Relaxed structures: ZnS

The outermost plane of S on both faces of a (10-10) film of ZnS was replaced by O, Se or Te. The film has 12 atoms in its cell. They relaxed, at the in-plane lattice that an earlier step gave it.

A (10-10) film of ZnS, about 10 Å thick, relaxed in PBE (VASP):
12
Lattice="3.8427 0 0 0 6.3016 0 0 0 20.765" pbc="T T F"
S 1.921 3.911 6.323
Zn 1.921 6.025 7.015
Zn 0 3.267 7.466
S 0 0.85 7.63
S 0 3.999 9.772
Zn 0 0.064 9.901
Zn 1.921 3.215 10.864
S 1.921 0.849 10.993
S 1.921 4 13.135
Zn 1.921 0.117 13.299
Zn 0 2.874 13.75
S 0 0.76 14.442

A (10-10) film of ZnS, about 10 Å thick, with O for the outermost S, relaxed in PBE (VASP):
12
Lattice="3.8427 0 0 0 6.3016 0 0 0 21.1067" pbc="T T F"
O 1.921 3.938 7.237
Zn 1.921 5.819 7.355
S 0 0.806 7.663
Zn 0 3.309 7.714
Zn 0 0.161 10.004
S 0 4.083 10.025
S 1.921 0.933 11.082
Zn 1.921 3.312 11.102
Zn 1.921 0.158 13.393
S 1.921 3.957 13.444
Zn 0 2.668 13.751
O 0 0.787 13.87

A (10-10) film of ZnS, about 10 Å thick, with Se for the outermost S, relaxed in PBE (VASP):
12
Lattice="3.8427 0 0 0 6.3016 0 0 0 21.1067" pbc="T T F"
Se 1.921 3.898 6.268
Zn 1.921 6.068 7.154
Zn 0 3.261 7.624
S 0 0.854 7.837
S 0 3.988 9.919
Zn 0 0.049 10.089
Zn 1.921 3.199 11.017
S 1.921 0.837 11.188
S 1.921 4.005 13.27
Zn 1.921 0.11 13.483
Zn 0 2.917 13.953
Se 0 0.747 14.839

A (10-10) film of ZnS, about 10 Å thick, with Te for the outermost S, relaxed in PBE (VASP):
12
Lattice="3.8427 0 0 0 6.3016 0 0 0 21.1067" pbc="T T F"
Te 1.921 3.883 5.967
Zn 1.921 6.133 7.103
Zn 0 3.242 7.604
S 0 0.857 7.887
S 0 3.974 9.887
Zn 0 0.028 10.12
Zn 1.921 3.179 10.987
S 1.921 0.823 11.22
S 1.921 4.007 13.219
Zn 1.921 0.091 13.502
Zn 0 2.982 14.004
Te 0 0.733 15.14
